Monoclinic Ag4VMn3O8 from first principles

The starting structure is that of Li4VCr3O8 (P2/m), with Cr replaced by Mn, and Li replaced by Ag.

VASP relaxed the atoms and the lattice in PBE+U, with PBE PAW potentials (O, V_pv, Mn_pv, Ag), a 520 eV cutoff, Gaussian smearing of 0.05 eV, U = 3.25 eV on V d, U = 3.9 eV on Mn d and 4×4×4 k-points along the computed cell's own vectors. r2SCAN was run once at that geometry, with no U, from the same starting spins. The spins are collinear and spin–orbit coupling is left out, so no moment has an orbital part. An atom's moment is the part within a sphere round it, so the atoms' moments needn't add up to the cell's. In a test, such moments on V to Ni lay typically 0.2 to 0.4 μB from measured ordered moments. In a test, a search of spin orders like the one below ended with antiparallel spins for three in four known antiferromagnets, and with parallel ones for seven in eight ferromagnets.

Computing times, on virtual CPUs of a shared Intel Xeon server
Method | k-points | Work | Runs | Total CPU time
PBE+U (VASP) | 4×4×4 | 1 cell of 16 atoms, relaxed | 5 | 2.5 h
r2SCAN (VASP) | 4×4×4 | 1 cell of 16 atoms, fixed geometry | 1 | 95 min
A total includes any relaxation, mostly from another method's geometry, and further runs for band edges, spin states, other properties or references, whose cells and meshes can differ.

The atoms moved far, or the cell changed much in shape, as it relaxed. So its bonds may not be those of the starting structure. In a metal, r2SCAN tends to overstate moments. The PBE+U formation energy is against the pure elements, each relaxed by the same method but with no U on V or Mn. It includes the fitted corrections of Wang et al. (2021) that the Materials Project uses: −0.687 eV for each O, −1.700 eV for each V and −1.668 eV for each Mn. In a test on known compounds, such values lay typically 0.05 eV per atom from measured enthalpies, and over 0.18 in one case of ten. It doesn't show whether the crystal is stable against other compounds.

The crystal is monoclinic (P2/m). Its 16-atom cell in extended XYZ format, in Å:
16
Lattice="5.3703 0 1.5541 0 5.9939 0 -0.3373 0 6.4022" pbc="T T T"
O 4.625 0 3.564
O 4.714 2.997 3.547
O 3.005 1.522 5.205
O 2.028 1.522 2.751
O 3.005 4.472 5.205
O 0.408 0 4.392
O 2.028 4.472 2.751
O 0.319 2.997 4.409
V 2.517 0 3.978
Mn -0.169 1.505 3.201
Mn -0.169 4.489 3.201
Mn 2.517 2.997 3.978
Ag 0 0 0
Ag 0 2.997 0
Ag 2.685 1.524 0.777
Ag 2.685 4.47 0.777

Spin moments in μB, in the same order of atoms:
PBE+U: −0.08 −0.03 −0.01 −0.01 −0.01 −0.08 −0.01 −0.03 1.89 3.96 3.96 3.91 0.01 0.01 0.01 0.01
r2SCAN: −0.03 0.02 0.02 0.02 0.02 −0.03 0.02 0.02 1.78 3.85 3.85 3.78 0.02 0.02 0.02 0.02

Property | Method and value
Net spin moment of the 16-atom cell | PBE+U gives 14.00 μB, r2SCAN gives 14.00 μB
Formation energy | PBE+U gives −1.516 eV/atom
Volume | PBE+U gives 13.08 Å³ per atom

In PBE+U the state given has parallel spins, and no gap or one of under 0.1 eV. Its spins started with sizes of 3 μB on V and 5 μB on Mn. The crystal was first relaxed from a start with parallel spins, and two other patterns of signs were then tried at that geometry. The first state is the one given. The nearest other had antiparallel spins that don't cancel, with a net moment of 2.00 μB for this cell, and lay 3 meV per atom of Mn or V above it. So small a difference leaves the true order open. The relaxation kept the symmetry of the atoms and their starting spins. Any distortions of under 0.02 Å were then averaged out.